Relaxed structures: LaAgPbSb

In LaAgPbSb, one Ag atom in 8 was replaced by Zn, Cd or Au. All runs used one cell of 32 atoms, in which the atoms and the lattice relaxed.

Zn substituting for Ag in LaAgPbSb (P4/nmm), 1 in 8, relaxed in PBE (VASP):
{"group": "I-4m2", "cell": {"a": 9.315, "c": 20.261}, "sites": [["Ag", "2b", 0, 0, 0.5], ["Ag", "4f", 0, 0.5, 0.501], ["Ag", "8g", 0.2479, 0.2479, 0.5], ["La", "8i", 0, 0.249, 0.8722], ["La", "8i", 0, 0.2512, 0.3716], ["Pb", "8i", 0, 0.2479, 0.0868], ["Pb", "8i", 0, 0.249, 0.5894], ["Sb", "2c", 0, 0.5, 0.25], ["Sb", "2d", 0, 0.5, 0.75], ["Sb", "4e", 0, 0, 0.2499], ["Sb", "8h", 0.2499, 0.2501, 0.75], ["Zn", "2a", 0, 0, 0]]}

Cd substituting for Ag in LaAgPbSb (P4/nmm), 1 in 8, relaxed in PBE (VASP):
{"group": "I-4m2", "cell": {"a": 9.327, "c": 20.353}, "sites": [["Ag", "2b", 0, 0, 0.5], ["Ag", "4f", 0, 0.5, 0.5], ["Ag", "8g", 0.2483, 0.2483, 0], ["Cd", "2a", 0, 0, 0], ["La", "8i", 0, 0.2484, 0.3713], ["La", "8i", 0, 0.2508, 0.8709], ["Pb", "8i", 0, 0.2501, 0.5874], ["Pb", "8i", 0, 0.2542, 0.0917], ["Sb", "2c", 0, 0.5, 0.25], ["Sb", "2d", 0, 0.5, 0.75], ["Sb", "4e", 0, 0, 0.2497], ["Sb", "8h", 0.2499, 0.2501, 0.75]]}

Au substituting for Ag in LaAgPbSb (P4/nmm), 1 in 8, relaxed in PBE (VASP):
{"group": "I-4m2", "cell": {"a": 9.347, "c": 20.152}, "sites": [["Ag", "2b", 0, 0, 0.5], ["Ag", "4f", 0, 0.5, 0.5005], ["Ag", "8g", 0.2477, 0.2477, 0.5], ["Au", "2a", 0, 0, 0], ["La", "8i", 0, 0.2483, 0.8729], ["La", "8i", 0, 0.249, 0.3715], ["Pb", "8i", 0, 0.2505, 0.5897], ["Pb", "8i", 0, 0.2508, 0.088], ["Sb", "2c", 0, 0.5, 0.25], ["Sb", "2d", 0, 0.5, 0.75], ["Sb", "4e", 0, 0, 0.2495], ["Sb", "8h", 0.2494, 0.2506, 0.75]]}
